Relaxed structures: Al4TeSeS2

A uniaxial stress strained Al4TeSeS2 along [1-100]. Positive strain is tensile. The atoms and the rest of the lattice relaxed, so that the only stress is the imposed one.

Al4TeSeS2 (P3m1), relaxed in PBE+D3(BJ) (GPAW):
{"group": "P3m1", "cell": {"a": 3.724, "c": 16.144}, "sites": [["Al", "1b", "1/3", "2/3", 0.4244], ["Al", "1b", "1/3", "2/3", 0.5834], ["Al", "1c", "2/3", "1/3", 0.071], ["Al", "1c", "2/3", "1/3", 0.9128], ["S", "1c", "2/3", "1/3", 0.3633], ["S", "1c", "2/3", "1/3", 0.6443], ["Se", "1a", 0, 0, 0.8398], ["Te", "1a", 0, 0, 0.161]]}

Al4TeSeS2 (P3m1), -1.5% uniaxial strain along [1-100], relaxed in PBE+D3(BJ) (GPAW):
{"group": "Cm", "cell": {"a": 6.354, "b": 3.739, "c": 16.19, "beta": 90.01}, "sites": [["Al", "2a", 0.1675, 0.5, 0.0708], ["Al", "2a", 0.1689, 0.5, 0.913], ["Al", "2a", 0.3295, 0, 0.4246], ["Al", "2a", 0.3297, 0, 0.5831], ["S", "2a", 0.1647, 0.5, 0.3629], ["S", "2a", 0.1649, 0.5, 0.6446], ["Se", "2a", 0.0043, 0, 0.8397], ["Te", "2a", 0.0038, 0, 0.1612]]}

Al4TeSeS2 (P3m1), -0.75% uniaxial strain along [1-100], relaxed in PBE+D3(BJ) (GPAW):
{"group": "Cm", "cell": {"a": 6.402, "b": 3.731, "c": 16.169, "beta": 90.0}, "sites": [["Al", "2a", 0.1664, 0.5, 0.071], ["Al", "2a", 0.167, 0.5, 0.913], ["Al", "2a", 0.3322, 0, 0.4245], ["Al", "2a", 0.3323, 0, 0.5832], ["S", "2a", 0.1664, 0.5, 0.3631], ["S", "2a", 0.1665, 0.5, 0.6444], ["Se", "2a", 0.0014, 0, 0.8398], ["Te", "2a", 0.0011, 0, 0.161]]}

Al4TeSeS2 (P3m1), +0.75% uniaxial strain along [1-100], relaxed in PBE+D3(BJ) (GPAW):
{"group": "Cm", "cell": {"a": 6.499, "b": 3.718, "c": 16.119, "beta": 90.01}, "sites": [["Al", "2a", 0.1656, 0.5, 0.4244], ["Al", "2a", 0.1657, 0.5, 0.5835], ["Al", "2a", 0.3331, 0, 0.0711], ["Al", "2a", 0.3337, 0, 0.9126], ["S", "2a", 0.3331, 0, 0.3634], ["S", "2a", 0.3331, 0, 0.6442], ["Se", "2a", 0.0013, 0, 0.8398], ["Te", "2a", 0.0011, 0, 0.1609]]}

Al4TeSeS2 (P3m1), +1.5% uniaxial strain along [1-100], relaxed in PBE+D3(BJ) (GPAW):
{"group": "Cm", "cell": {"a": 6.548, "b": 3.712, "c": 16.091, "beta": 90.01}, "sites": [["Al", "2a", 0.1647, 0.5, 0.4243], ["Al", "2a", 0.1647, 0.5, 0.5837], ["Al", "2a", 0.3329, 0, 0.0712], ["Al", "2a", 0.334, 0, 0.9125], ["S", "2a", 0.3328, 0, 0.3636], ["S", "2a", 0.3329, 0, 0.6441], ["Se", "2a", 0.0026, 0, 0.8399], ["Te", "2a", 0.0021, 0, 0.1608]]}

Al4TeSeS2 (P3m1), +1.5% uniaxial strain along [1-100], other dimensions held, relaxed in PBE+D3(BJ) (GPAW):
{"group": "Cm", "cell": {"a": 6.548, "b": 3.724, "c": 16.144, "beta": 90.0}, "sites": [["Al", "2a", 0.1651, 0.5, 0.5755], ["Al", "2a", 0.1651, 0.5, 0.4166], ["Al", "2a", 0.3329, 0, 0.9289], ["Al", "2a", 0.3339, 0, 0.0873], ["S", "2a", 0.333, 0, 0.6359], ["S", "2a", 0.333, 0, 0.3565], ["Se", "2a", 0.0021, 0, 0.1595], ["Te", "2a", 0.0016, 0, 0.8398]]}
